Relaxed structures: Be2W

In Be2W, one W atom in 12 was replaced by Cr, Zr or Ta. All runs used one cell of 36 atoms, in which the atoms and the lattice relaxed.

Cr substituting for W in Be2W (P63/mmc), 1 in 12, relaxed in r2SCAN:
{"group": "P31m", "cell": {"a": 7.659, "c": 7.27}, "sites": [["Be", "3c", 0, 0.4957, 0.7503], ["Be", "3c", 0, 0.6663, 0.501], ["Be", "3c", 0, 0.6668, 0.9996], ["Be", "3c", 0, 0.8375, 0.2494], ["Be", "6d", 0.163, 0.332, 0.7513], ["Be", "6d", 0.1694, 0.6657, 0.2488], ["Cr", "1a", 0, 0, 0.9386], ["W", "1a", 0, 0, 0.5682], ["W", "2b", "1/3", "2/3", 0.562], ["W", "2b", "1/3", "2/3", 0.9365], ["W", "3c", 0, 0.3279, 0.0612], ["W", "3c", 0, 0.3322, 0.4371]]}

Cr substituting for W in Be2W (P63/mmc), 1 in 12, relaxed in PBEsol:
{"group": "P31m", "cell": {"a": 7.629, "c": 7.244}, "sites": [["Be", "3c", 0, 0.4957, 0.7504], ["Be", "3c", 0, 0.6664, 0.501], ["Be", "3c", 0, 0.6671, 0.9995], ["Be", "3c", 0, 0.8375, 0.2491], ["Be", "6d", 0.1629, 0.3317, 0.7514], ["Be", "6d", 0.1693, 0.6658, 0.2488], ["Cr", "1a", 0, 0, 0.9382], ["W", "1a", 0, 0, 0.5682], ["W", "2b", "1/3", "2/3", 0.5622], ["W", "2b", "1/3", "2/3", 0.9363], ["W", "3c", 0, 0.3281, 0.0614], ["W", "3c", 0, 0.3322, 0.4369]]}

Zr substituting for W in Be2W (P63/mmc), 1 in 12, relaxed in r2SCAN:
{"group": "P31m", "cell": {"a": 7.755, "c": 7.34}, "sites": [["Be", "3c", 0, 0.4975, 0.2503], ["Be", "3c", 0, 0.663, 0.9985], ["Be", "3c", 0, 0.6675, 0.4989], ["Be", "3c", 0, 0.8358, 0.7458], ["Be", "6d", 0.1649, 0.3394, 0.2531], ["Be", "6d", 0.1707, 0.6677, 0.7496], ["W", "1a", 0, 0, 0.4457], ["W", "2b", "1/3", "2/3", 0.0634], ["W", "2b", "1/3", "2/3", 0.4373], ["W", "3c", 0, 0.3341, 0.5631], ["W", "3c", 0, 0.3434, 0.934], ["Zr", "1a", 0, 0, 0.0651]]}

Zr substituting for W in Be2W (P63/mmc), 1 in 12, relaxed in PBEsol:
{"group": "P31m", "cell": {"a": 7.721, "c": 7.308}, "sites": [["Be", "3c", 0, 0.4975, 0.2503], ["Be", "3c", 0, 0.6629, 0.9986], ["Be", "3c", 0, 0.6674, 0.499], ["Be", "3c", 0, 0.8359, 0.7456], ["Be", "6d", 0.1649, 0.3393, 0.253], ["Be", "6d", 0.1705, 0.6675, 0.7497], ["W", "1a", 0, 0, 0.4447], ["W", "2b", "1/3", "2/3", 0.0636], ["W", "2b", "1/3", "2/3", 0.4373], ["W", "3c", 0, 0.3341, 0.5631], ["W", "3c", 0, 0.3428, 0.9341], ["Zr", "1a", 0, 0, 0.0649]]}

Ta substituting for W in Be2W (P63/mmc), 1 in 12, relaxed in r2SCAN:
{"group": "P31m", "cell": {"a": 7.717, "c": 7.319}, "sites": [["Be", "3c", 0, 0.4968, 0.75], ["Be", "3c", 0, 0.6661, 0.0004], ["Be", "3c", 0, 0.6673, 0.5002], ["Be", "3c", 0, 0.8367, 0.2507], ["Be", "6d", 0.1635, 0.3349, 0.7493], ["Be", "6d", 0.1703, 0.6671, 0.2502], ["Ta", "1a", 0, 0, 0.9362], ["W", "1a", 0, 0, 0.5587], ["W", "2b", "1/3", "2/3", 0.5629], ["W", "2b", "1/3", "2/3", 0.9371], ["W", "3c", 0, 0.3339, 0.4374], ["W", "3c", 0, 0.3378, 0.0641]]}

Ta substituting for W in Be2W (P63/mmc), 1 in 12, relaxed in PBEsol:
{"group": "P31m", "cell": {"a": 7.685, "c": 7.291}, "sites": [["Be", "3c", 0, 0.4969, 0.25], ["Be", "3c", 0, 0.666, 0.9996], ["Be", "3c", 0, 0.6672, 0.4998], ["Be", "3c", 0, 0.8367, 0.7492], ["Be", "6d", 0.1636, 0.335, 0.2507], ["Be", "6d", 0.1702, 0.667, 0.7498], ["Ta", "1a", 0, 0, 0.0639], ["W", "1a", 0, 0, 0.441], ["W", "2b", "1/3", "2/3", 0.0631], ["W", "2b", "1/3", "2/3", 0.437], ["W", "3c", 0, 0.3339, 0.5627], ["W", "3c", 0, 0.3376, 0.9357]]}
